Crystal record: V2Cr4C3N3 (P3m1)

V2Cr4C3N3 was built from Nb2W4C3N3 (P3m1; itself made from WN by substitution) by replacing Nb by V, then replacing W by Cr.

How was it computed?
We optimised the atoms and lattice with plane-wave r2SCAN, keeping the symmetry. For comparison we relaxed it with the hybrid HSE06 and PBEsol.

Computing times, on virtual CPUs of a shared AMD EPYC server
Method | k-points | One run
r2SCAN | 12×12×2 | 32 s on 1 CPU
PBEsol | 12×12×2 | 25 s on 1 CPU
r2SCAN+rVV10 | 12×12×2 | 24 s on 1 CPU
HSE06 | 11×11×2 | 71 s on 4 CPUs
PBEsol+DMFT (w2dynamics) | 16×16×2 | not given
One run is the wall time to compute the 12-atom cell from scratch, at fixed geometry with those k-points, plus any analysis of its bands, orbitals and charges, which differs between methods. DMFT's k-points and times are for primitive cells, which can have fewer atoms, and one run covers its bands and all the iterations of its loop.

The properties listed below are for a state with no moment on Cr. The formation energy's elemental references include diamond-cubic C. HSE06 tends to make a metal's bands too wide and its moments too large, so a GGA is often nearer to measurement. The density of states is a broadened average over interpolated bands, and can be 20% or more from the value at the Fermi level itself.

Where are the atoms?
data_V2Cr4C3N3
_symmetry_space_group_name_H-M 'P3m1'
_symmetry_Int_Tables_number 156
_cell_length_a 2.701
_cell_length_b 2.701
_cell_length_c 15.747
_cell_angle_alpha 90
_cell_angle_beta 90
_cell_angle_gamma 120
loop_
_atom_site_label
_atom_site_fract_x
_atom_site_fract_y
_atom_site_fract_z
C1 0 0 0.3267
C2 0 0 0.6617
C3 0 0 0.8413
N1 0 0 0.0037
N2 0 0 0.1644
N3 0 0 0.5007
V1 0.3333 0.6667 0.4158
V2 0.3333 0.6667 0.7512
Cr1 0.3333 0.6667 0.0841
Cr2 0.3333 0.6667 0.2473
Cr3 0.3333 0.6667 0.5822
Cr4 0.3333 0.6667 0.9207

What does the calculation predict?
Property | r2SCAN | HSE06 | PBEsol
Formation energy (eV/atom) | −0.434 | −0.105 | −0.566
Volume per atom (Å³) | 8.29 | 8.06 | 8.15
Bulk modulus (GPa) | 355 | n/a | 364
Density of states within 0.4 eV of E_F (states/eV per atom) | 0.38 | 0.21 | 0.40

It has no band gap in r2SCAN, and the states at the Fermi level are mainly Cr d and V d. It has none in HSE06 either. Dynamical mean-field theory (PBEsol+DMFT in w2dynamics; U = 5.7 eV and J = 0.7 eV on Cr d; U = 5.8 eV and J = 0.64 eV on V d; a static U of 6 eV on N p) describes the paramagnet at 600 K. Such results depend on U and J, and some true Mott insulators stay metals. The paramagnet is a Fermi liquid. It has a mass enhancement of 1.2 and no large unscreened d moment.

What is known of its stability?
At 0 K, PBEsol finds no imaginary vibration at the zone centre.